Relaxed structures: Sn2Ge3

One point defect at a time was put into Sn2Ge3: Ge vacancy (next to 3 Ge and 1 Sn); O interstitial. The perfect cell has 30 atoms. Its lattice was held, and the atoms relaxed.

Sn2Ge3 (Cm), relaxed in PBEsol:
{"group": "Cm", "cell": {"a": 7.355, "b": 21.387, "c": 4.247, "beta": 125.15}, "sites": [["Ge", "4b", 0.0149, 0.3911, 0.0146], ["Ge", "4b", 0.2519, 0.2967, 0.2519], ["Ge", "4b", 0.4806, 0.291, 0.9806], ["Sn", "2a", 0.0183, 0, 0.0185], ["Sn", "2a", 0.2243, 0.5, 0.2248], ["Sn", "4b", 0.2563, 0.1123, 0.2562]]}

A neutral O interstitial in Sn2Ge3 (Cm), 30-atom cell, relaxed in PBEsol:
31
Lattice="-4.2408 0 -6.0095 -8.5002 0 6.0226 -2.1204 10.6934 -3.0048" pbc="T T T"
Sn -6.456 8.334 -7.596
Ge -8.458 8.264 -5.887
O -4.48 7.828 -4.62
Sn -8.461 10.601 -4.649
Sn -4.253 2.39 -4.491
Ge -8.461 6.235 -4.462
Ge -4.265 6.077 -4.276
Ge -10.587 6.16 -3.105
Ge -6.413 6.018 -3.002
Ge -6.348 2.229 -2.896
Ge -2.137 2.468 -2.948
Sn -10.585 10.634 -2.883
Sn -6.323 10.57 -2.9
Sn -2.169 0.196 -1.744
Ge -10.589 4.282 -1.479
Sn -10.542 8.232 -1.462
Sn -6.32 8.168 -1.455
Ge -6.395 4.185 -1.392
Ge -2.112 4.376 -1.434
Ge -12.778 8.711 -0.163
Ge -8.504 4.377 -0.057
Ge -4.244 4.367 -0.075
Ge -12.72 4.452 -0.121
Sn -0.054 0.034 0.011
Ge -8.442 8.3 0.112
Sn -8.471 10.633 1.369
Ge -8.466 6.278 1.539
Sn -8.489 2.326 1.584
Sn -4.224 2.276 1.552
Ge -10.569 6.177 2.939
Ge -6.349 2.261 3.109
